BaSrCa4P2As2 (I4mm)

BaSrCa4P2As2 was derived from BaCa2PSb (P4mm) by replacing 50% of the Ba by Sr in an ordered pattern, then replacing Sb by As.

HSE06: hybrid DFT (VASP), gave the structure
r2SCAN: meta-GGA DFT (VASP), relaxed for itself
PET-OMAD-S+D3(BJ): machine-learned potential, relaxed for itself

Computing times, on virtual CPUs of a shared Intel Xeon server
Method | k-points | One run
HSE06 (VASP) | 2×2×2 | 8.6 min on 2 CPUs
r2SCAN (VASP) | 4×4×4 | 4.4 min on 2 CPUs
MS2 (VASP) | 4×4×4 | 7.7 min on 8 CPUs
DD-RSH-CAM (VASP) | 2×2×2 | 3.5 min on 4 CPUs
PET-OMAD-S+D3(BJ) | n/a | under 1 s on 1 CPU
One run is the wall time to compute the 10-atom cell from scratch, at fixed geometry with those k-points, plus any analysis of its bands, orbitals and charges, which differs between methods. One run of DD-RSH-CAM (VASP) leaves out the run for its permittivity. Semilocal runs correct the energies, forces and stresses of HSE06 (VASP) for a coarse k-mesh, and a single run's time leaves them out.

The formation energy's elemental references include orthorhombic P. The HSE06 k-mesh is coarse, which can put its gap about 0.05 eV off.

{"space_group": "I4mm (No. 107)", "abc_angstrom": [7.111, 7.111, 14.011], "angles": [90, 90, 90], "sites": [["P", "2a", 0, 0, 0.2814], ["P", "2a", 0, 0, 0.7948], ["Ca", "8c", 0.2521, 0.2521, 0.2104], ["As", "4b", 0, 0.5, 0.0867], ["Sr", "2a", 0, 0, 0.0022], ["Ba", "2a", 0, 0, 0.4946]]}

At 0 K, PBEsol in the program VASP finds it unstable, with imaginary vibration at the zone centre (down to 30i cm⁻¹).

Property | Method and value
Band gap (eV) | HSE06 gives 2.26, r2SCAN gives 2.05
Formation energy (eV/atom) | HSE06 gives −1.109, r2SCAN gives −1.191, PET-OMAD-S+D3(BJ) gives −0.968
Volume per atom (Å³) | HSE06 gives 35.42, r2SCAN gives 35.43, PET-OMAD-S+D3(BJ) gives 32.80
Harmonic-mean electron mass (m_e) | r2SCAN gives 0.330

In HSE06 the gap is indirect; the valence edge is mainly As p and P p; the conduction edge is mainly As s and P s. AK13 in the program VASP disagrees on the harmonic-mean electron mass, giving 0.622 m_e.